Orthorhombic Sc2ZnCoGa4 from first principles

This crystal was modelled from Sc2IrCoGa4 (Amm2) by replacing Ir by Zn.

Method
r2SCAN: meta-GGA DFT (VASP), gave the structure
MACE-MPA-0: machine-learned potential, relaxed for itself

Computing times, on virtual CPUs of a shared Intel Xeon server
Method | k-points | One run
r2SCAN (VASP) | 6×11×11 | not given
MACE-MPA-0 | n/a | under 1 s on 1 CPU
PBEsol+DMFT (w2dynamics) | 10×10×6 | 7 min on 8 CPUs
One run is the wall time to compute the 8-atom cell from scratch, at fixed geometry with those k-points, plus any analysis of its bands, orbitals and charges, which differs between methods. DMFT's k-points and times are for primitive cells, which can have fewer atoms, and one run covers its bands and all the iterations of its loop.

The properties listed below are for a state with no moment on Co. The density of states is a broadened average over interpolated bands, and can be 20% or more from the value at the Fermi level itself.

Structure
The crystal is orthorhombic (Amm2). Its primitive cell in POSCAR format:
Sc2ZnCoGa4
1.0
0 6.4609 0
-2.0322 0 4.8413
2.0322 0 4.8413
Sc Co Ga Zn
2 1 4 1
Direct
0 0.0007 0.0007
0.5 0.155 0.155
0 0.279 0.279
0.1915 0.7061 0.7061
0.8085 0.7061 0.7061
0.2915 0.441 0.441
0.7085 0.441 0.441
0.5 0.8702 0.8702

Properties
Property | Method and value
Formation energy (eV/atom) | r2SCAN gives −0.508, MACE-MPA-0 gives −0.505
Volume per atom (Å³) | r2SCAN gives 15.89, MACE-MPA-0 gives 16.15
Bulk modulus (GPa) | MACE-MPA-0 gives 94
Density of states at E_F (states/eV per atom) | r2SCAN gives 0.36

It has no band gap in r2SCAN, and the states at the Fermi level are mainly Sc d and Co d. Dynamical mean-field theory (PBEsol+DMFT in w2dynamics; U = 7.3 eV and J = 0.88 eV on Co d) describes the paramagnet at 600 K. Such results depend on U and J. The paramagnet is a Fermi liquid. It has a mass enhancement of 1.1 and no large unscreened d moment.

Stability
At 0 K, MACE-MPA-0 finds no imaginary vibration in a supercell of 64 atoms.